Computed properties of SrIn2P2 (R-3m)

The starting structure is a calculated one from the Alexandria database (agm002232548).

Our DFT code relaxed the cell in r2SCAN, with our DFT code's soft PAW datasets, plane waves to 500 eV, Gaussian smearing of 0.02 eV. That geometry also served for the hybrid HSE06 (our DFT code).

Computing times, on virtual CPUs of a shared AMD EPYC server
Method | k-points | One run
r2SCAN (our DFT code) | 7×7×7 | 24 s on 1 CPU
revTPSS (VASP) | 7×7×7 | not given
TASK (GPAW) | 7×7×7 | not given
HSE06 (our DFT code) | 4×4×4 | 30 s on 1 CPU
r2SCANh (VASP) | 4×4×4 | not given
One run is the wall time to compute the 5-atom cell from scratch, at fixed geometry with those k-points, plus any analysis of its bands, orbitals and charges, which differs between methods.

The formation energy's elemental references include orthorhombic P. For the thermal conductivity, force constants were fitted to randomly displaced supercells, with k-meshes of their own, for the phonons' Boltzmann equation with three-phonon, four-phonon and isotope scattering. The crystal is perfect, ordered and at its 0 K volume, and conduction and scattering by electrons are left out. With r2SCAN or PBEsol, half of about 90 measured crystals came within a fifth and nine in ten within a factor of 2, not counting the softest and most anharmonic, for which no value is given. A learned potential lacks long-range dipole forces, and is typically 10 to 25% from DFT.

The crystal is trigonal (R-3m). Its primitive cell in extended XYZ format, in Å:
5
Lattice="-2.0646 3.576 0 2.0646 3.576 0 -2.0646 -1.192 -8.9551" pbc="T T T"
P 0 2.384 -1.95
P -2.065 3.576 -7.005
Sr 0 0 0
In -2.065 1.192 -5.872
In 0 4.768 -3.083

Property | Method and value
Band gap (eV) | r2SCAN gives 0.64, HSE06 gives 0.85
Formation energy (eV/atom) | r2SCAN gives −0.785
Volume per atom (Å³) | r2SCAN gives 26.45
Mean lattice thermal conductivity at 300 K (W/(m K)) | r2SCAN gives 8.11

In r2SCAN the gap is direct; the valence edge is mainly P p and In p; the conduction edge is mainly P s and In s. Local-orbital PBEsol in the program CP2K disagrees on the band gap, giving 0.07 eV. All-electron WC in the program FLEUR disagrees on the band gap, giving 0.09 eV.

A sample of this composition has been made, with a cell that fits P63/mmc (quoted by Liu et al., 2023).

At 0 K, r2SCAN finds no imaginary vibration at the zone centre.